Relaxed structures: Ca2Ta2O7

In Ca2Ta2O7, one Ta atom in 8 was replaced by Fe or Pt. All runs used one cell of 44 atoms, in which the atoms and the lattice relaxed.

Ca2Ta2O7 (Fd-3m), relaxed in r2SCAN+rVV10:
{"group": "Fd-3m", "origin": 2, "cell": {"a": 10.404}, "sites": [["Ca", "16d", 0, 0, 0.5], ["O", "8b", 0.125, 0.125, 0.625], ["O", "48f", 0.068, 0.375, 0.375], ["Ta", "16c", 0, 0, 0]]}

Fe substituting for Ta in Ca2Ta2O7 (Fd-3m), 1 in 8, spin-polarized, relaxed in r2SCAN:
{"group": "P2/m", "cell": {"a": 7.293, "b": 7.349, "c": 10.347, "beta": 90.69}, "sites": [["Ca", "1a", 0, 0, 0], ["Ca", "1d", 0.5, 0, 0], ["Ca", "1f", 0, 0.5, 0.5], ["Ca", "1h", 0.5, 0.5, 0.5], ["Ca", "4o", 0.2506, 0.2471, 0.7471], ["Fe", "1g", 0.5, 0, 0.5], ["O", "2m", 0.2486, 0, 0.874], ["O", "2m", 0.2514, 0, 0.1818], ["O", "2m", 0.2598, 0, 0.5614], ["O", "2n", 0.2495, 0.5, 0.931], ["O", "2n", 0.252, 0.5, 0.6255], ["O", "2n", 0.2591, 0.5, 0.322], ["O", "4o", 0.052, 0.1934, 0.3736], ["O", "4o", 0.0604, 0.3072, 0.1259], ["O", "4o", 0.4435, 0.1803, 0.3817], ["O", "4o", 0.4458, 0.3072, 0.1276], ["Ta", "1b", 0, 0.5, 0], ["Ta", "1c", 0, 0, 0.5], ["Ta", "1e", 0.5, 0.5, 0], ["Ta", "4o", 0.2545, 0.2478, 0.2537]]}

Fe substituting for Ta in Ca2Ta2O7 (Fd-3m), 1 in 8, spin-polarized, relaxed in PBEsol:
{"group": "P2/m", "cell": {"a": 7.272, "b": 7.335, "c": 10.325, "beta": 90.73}, "sites": [["Ca", "1a", 0, 0, 0], ["Ca", "1d", 0.5, 0, 0], ["Ca", "1f", 0, 0.5, 0.5], ["Ca", "1h", 0.5, 0.5, 0.5], ["Ca", "4o", 0.25, 0.2473, 0.7471], ["Fe", "1g", 0.5, 0, 0.5], ["O", "2m", 0.2485, 0, 0.8737], ["O", "2m", 0.2514, 0, 0.1809], ["O", "2m", 0.2599, 0, 0.5609], ["O", "2n", 0.2494, 0.5, 0.93], ["O", "2n", 0.2524, 0.5, 0.6255], ["O", "2n", 0.2596, 0.5, 0.3226], ["O", "4o", 0.051, 0.1942, 0.3734], ["O", "4o", 0.06, 0.3066, 0.1258], ["O", "4o", 0.4435, 0.18, 0.3816], ["O", "4o", 0.4465, 0.3068, 0.1275], ["Ta", "1b", 0, 0.5, 0], ["Ta", "1c", 0, 0, 0.5], ["Ta", "1e", 0.5, 0.5, 0], ["Ta", "4o", 0.2551, 0.2477, 0.254]]}

Fe substituting for Ta in Ca2Ta2O7 (Fd-3m), 1 in 8, spin-polarized, relaxed in r2SCAN+rVV10:
{"group": "P2/m", "cell": {"a": 7.275, "b": 7.329, "c": 10.321, "beta": 90.65}, "sites": [["Ca", "1a", 0, 0, 0], ["Ca", "1d", 0.5, 0, 0], ["Ca", "1f", 0, 0.5, 0.5], ["Ca", "1h", 0.5, 0.5, 0.5], ["Ca", "4o", 0.2506, 0.2475, 0.7468], ["Fe", "1g", 0.5, 0, 0.5], ["O", "2m", 0.2487, 0, 0.8739], ["O", "2m", 0.2513, 0, 0.1809], ["O", "2m", 0.2598, 0, 0.5616], ["O", "2n", 0.2495, 0.5, 0.9304], ["O", "2n", 0.2522, 0.5, 0.6255], ["O", "2n", 0.2589, 0.5, 0.3222], ["O", "4o", 0.0513, 0.1939, 0.3736], ["O", "4o", 0.0597, 0.3065, 0.1259], ["O", "4o", 0.4438, 0.1806, 0.3816], ["O", "4o", 0.4462, 0.3067, 0.1275], ["Ta", "1b", 0, 0.5, 0], ["Ta", "1c", 0, 0, 0.5], ["Ta", "1e", 0.5, 0.5, 0], ["Ta", "4o", 0.2544, 0.2478, 0.2536]]}

Pt substituting for Ta in Ca2Ta2O7 (Fd-3m), 1 in 8, spin-polarized, relaxed in r2SCAN:
{"group": "P2/m", "cell": {"a": 7.343, "b": 7.375, "c": 10.405, "beta": 90.39}, "sites": [["Ca", "1a", 0, 0, 0], ["Ca", "1d", 0.5, 0, 0], ["Ca", "1f", 0, 0.5, 0.5], ["Ca", "1h", 0.5, 0.5, 0.5], ["Ca", "4o", 0.2503, 0.2468, 0.7473], ["O", "2m", 0.2493, 0, 0.5722], ["O", "2m", 0.2497, 0, 0.8753], ["O", "2m", 0.2503, 0, 0.1817], ["O", "2n", 0.2489, 0.5, 0.6253], ["O", "2n", 0.2499, 0.5, 0.9314], ["O", "2n", 0.2516, 0.5, 0.3186], ["O", "4o", 0.0565, 0.1931, 0.3745], ["O", "4o", 0.0585, 0.3068, 0.1251], ["O", "4o", 0.4441, 0.3069, 0.1252], ["O", "4o", 0.4482, 0.1974, 0.3754], ["Pt", "1g", 0.5, 0, 0.5], ["Ta", "1b", 0, 0.5, 0], ["Ta", "1c", 0, 0, 0.5], ["Ta", "1e", 0.5, 0.5, 0], ["Ta", "4o", 0.2538, 0.2489, 0.2522]]}

Pt substituting for Ta in Ca2Ta2O7 (Fd-3m), 1 in 8, spin-polarized, relaxed in PBEsol:
{"group": "P2/m", "cell": {"a": 7.323, "b": 7.359, "c": 10.38, "beta": 90.43}, "sites": [["Ca", "1a", 0, 0, 0], ["Ca", "1d", 0.5, 0, 0], ["Ca", "1f", 0, 0.5, 0.5], ["Ca", "1h", 0.5, 0.5, 0.5], ["Ca", "4o", 0.25, 0.247, 0.7474], ["O", "2m", 0.2497, 0, 0.8752], ["O", "2m", 0.2501, 0, 0.5723], ["O", "2m", 0.2501, 0, 0.1811], ["O", "2n", 0.249, 0.5, 0.6252], ["O", "2n", 0.2498, 0.5, 0.9309], ["O", "2n", 0.2522, 0.5, 0.319], ["O", "4o", 0.0557, 0.1934, 0.3743], ["O", "4o", 0.0583, 0.3064, 0.1251], ["O", "4o", 0.4447, 0.3065, 0.1254], ["O", "4o", 0.4486, 0.1969, 0.3759], ["Pt", "1g", 0.5, 0, 0.5], ["Ta", "1b", 0, 0.5, 0], ["Ta", "1c", 0, 0, 0.5], ["Ta", "1e", 0.5, 0.5, 0], ["Ta", "4o", 0.2538, 0.2488, 0.2522]]}

Pt substituting for Ta in Ca2Ta2O7 (Fd-3m), 1 in 8, spin-polarized, relaxed in r2SCAN+rVV10:
{"group": "P2/m", "cell": {"a": 7.322, "b": 7.355, "c": 10.376, "beta": 90.41}, "sites": [["Ca", "1a", 0, 0, 0], ["Ca", "1d", 0.5, 0, 0], ["Ca", "1f", 0, 0.5, 0.5], ["Ca", "1h", 0.5, 0.5, 0.5], ["Ca", "4o", 0.2499, 0.2469, 0.7475], ["O", "2m", 0.2495, 0, 0.5727], ["O", "2m", 0.2496, 0, 0.8753], ["O", "2m", 0.2504, 0, 0.1812], ["O", "2n", 0.2489, 0.5, 0.6254], ["O", "2n", 0.2498, 0.5, 0.9307], ["O", "2n", 0.2517, 0.5, 0.3191], ["O", "4o", 0.056, 0.1937, 0.3745], ["O", "4o", 0.058, 0.3062, 0.1251], ["O", "4o", 0.4447, 0.3064, 0.1252], ["O", "4o", 0.449, 0.1979, 0.3756], ["Pt", "1g", 0.5, 0, 0.5], ["Ta", "1b", 0, 0.5, 0], ["Ta", "1c", 0, 0, 0.5], ["Ta", "1e", 0.5, 0.5, 0], ["Ta", "4o", 0.2539, 0.2488, 0.2523]]}
